Crystal record: GdCu2Al10 (Cmcm)

The starting structure is that of NdRu2Al10 (Cmcm), with Nd replaced by Gd, and Ru replaced by Cu.

Method
VASP relaxed the atoms and the lattice in PBE+U, with PBE PAW potentials (Al, Cu, Gd), a 520 eV cutoff, Gaussian smearing of 0.1 eV, U = 6 eV on Gd f and 4×4×3 k-points along the computed cell's own vectors. The spins are collinear and spin–orbit coupling is left out, so no moment has an orbital part. An atom's moment is the part within a sphere round it, so the atoms' moments needn't add up to the cell's. In a test, a search of spin orders like the one below ended with antiparallel spins for three in four known antiferromagnets, and with parallel ones for seven in eight ferromagnets.

Computing times, on virtual CPUs of a shared Intel Xeon server
Method | k-points | Work | Runs | Total CPU time
PBE+U (VASP) | 4×4×3 | 1 cell of 26 atoms, relaxed | 4 | 3.5 h
A total includes any relaxation, mostly from another method's geometry, and further runs for band edges, spin states, other properties or references, whose cells and meshes can differ.

The PBE+U formation energy is against the pure elements, each relaxed by the same method, and has no fitted corrections. In a test on known compounds, such values lay typically 0.05 eV per atom from measured enthalpies, and over 0.18 in one case of ten. It doesn't show whether the crystal is stable against other compounds.

Results
Property | Method and value
Net spin moment of the 26-atom cell | PBE+U gives 14.62 μB
Formation energy | PBE+U gives −0.153 eV/atom
Volume | PBE+U gives 16.73 Å³ per atom

In PBE+U the state given has parallel spins, and no gap or one of under 0.1 eV. Its spins started with sizes of 7 μB on Gd. The crystal was first relaxed from a start with parallel spins, and one other pattern of signs was then tried at that geometry. The first state is the one given. The other had antiparallel spins that cancel, and lay 7 meV per atom of Gd above it. So small a difference leaves the true order open. The relaxation kept the symmetry of the atoms and their starting spins. Any distortions of under 0.02 Å were then averaged out.

Structure
The crystal is orthorhombic (Cmcm). Its 26-atom cell in JSON:
{"lattice_angstrom": [[4.5756, -5.126, 0.0], [4.5756, 5.126, 0.0], [0.0, 0.0, 9.2732]], "species": ["Al", "Al", "Al", "Al", "Al", "Al", "Al", "Al", "Al", "Al", "Al", "Al", "Al", "Al", "Al", "Al", "Al", "Al", "Al", "Al", "Cu", "Cu", "Cu", "Cu", "Gd", "Gd"], "fractional": [[0.6106, 0.3894, 0.5748], [0.3894, 0.6106, 0.4252], [0.3894, 0.6106, 0.0748], [0.6106, 0.3894, 0.9252], [0.2183, 0.2183, 0.5], [0.7817, 0.7817, 0.5], [0.7817, 0.7817, 0.0], [0.2183, 0.2183, 0.0], [0.834, 0.166, 0.1001], [0.166, 0.834, 0.8999], [0.166, 0.834, 0.6001], [0.834, 0.166, 0.3999], [0.8754, 0.606, 0.75], [0.1246, 0.394, 0.25], [0.394, 0.1246, 0.75], [0.606, 0.8754, 0.25], [0.2379, 0.4719, 0.75], [0.7621, 0.5281, 0.25], [0.5281, 0.7621, 0.75], [0.4719, 0.2379, 0.25], [0.0, 0.5, 0.5], [0.0, 0.5, 0.0], [0.5, 0.0, 0.0], [0.5, 0.0, 0.5], [0.8784, 0.1216, 0.75], [0.1216, 0.8784, 0.25]]}

Spin moments in μB, in the same order of atoms:
PBE+U: 0.00 0.00 0.00 0.00 0.00 0.00 0.00 0.00 0.00 0.00 0.00 0.00 0.00 0.00 0.00 0.00 0.00 0.00 0.00 0.00 0.00 0.00 0.00 0.00 6.95 6.95